Relaxed structures: Hf2Si3C5

Biaxial strain was applied to Hf2Si3C5 in the (0001) plane. Positive strain is tensile. Indices refer to the conventional cell of the ordered crystal (R3m). The atoms and the rest of the lattice relaxed, so that the only stress is the imposed one.

Hf2Si3C5 (R3m), +1% biaxial strain in the (0001) plane, relaxed in PBE (VASP):
{"group": "R3m", "cell": {"a": 3.312, "c": 40.705}, "sites": [["C", "3a", 0, 0, 0.0053], ["C", "3a", 0, 0, 0.1274], ["C", "3a", 0, 0, 0.3999], ["C", "3a", 0, 0, 0.5966], ["C", "3a", 0, 0, 0.8705], ["Hf", "3a", 0, 0, 0.8156], ["Hf", "3a", 0, 0, 0.9504], ["Si", "3a", 0, 0, 0.0808], ["Si", "3a", 0, 0, 0.3525], ["Si", "3a", 0, 0, 0.551]]}

Hf2Si3C5 (R3m), +2% biaxial strain in the (0001) plane, relaxed in PBE (VASP):
{"group": "R3m", "cell": {"a": 3.345, "c": 40.475}, "sites": [["C", "3a", 0, 0, 0.0051], ["C", "3a", 0, 0, 0.1277], ["C", "3a", 0, 0, 0.3999], ["C", "3a", 0, 0, 0.5968], ["C", "3a", 0, 0, 0.8706], ["Hf", "3a", 0, 0, 0.8155], ["Hf", "3a", 0, 0, 0.95], ["Si", "3a", 0, 0, 0.0809], ["Si", "3a", 0, 0, 0.3523], ["Si", "3a", 0, 0, 0.551]]}

Hf2Si3C5 (R3m), +3% biaxial strain in the (0001) plane, relaxed in PBE (VASP):
{"group": "R3m", "cell": {"a": 3.378, "c": 40.243}, "sites": [["C", "3a", 0, 0, 0.005], ["C", "3a", 0, 0, 0.1281], ["C", "3a", 0, 0, 0.4], ["C", "3a", 0, 0, 0.5971], ["C", "3a", 0, 0, 0.8707], ["Hf", "3a", 0, 0, 0.8154], ["Hf", "3a", 0, 0, 0.9496], ["Si", "3a", 0, 0, 0.081], ["Si", "3a", 0, 0, 0.3521], ["Si", "3a", 0, 0, 0.5511]]}

Hf2Si3C5 (R3m), +3% biaxial strain in the (0001) plane, other dimensions held, relaxed in PBE (VASP):
{"group": "R3m", "cell": {"a": 3.378, "c": 40.926}, "sites": [["C", "3a", 0, 0, 0.0049], ["C", "3a", 0, 0, 0.1278], ["C", "3a", 0, 0, 0.3999], ["C", "3a", 0, 0, 0.5969], ["C", "3a", 0, 0, 0.8705], ["Hf", "3a", 0, 0, 0.8154], ["Hf", "3a", 0, 0, 0.9499], ["Si", "3a", 0, 0, 0.0811], ["Si", "3a", 0, 0, 0.3524], ["Si", "3a", 0, 0, 0.5512]]}
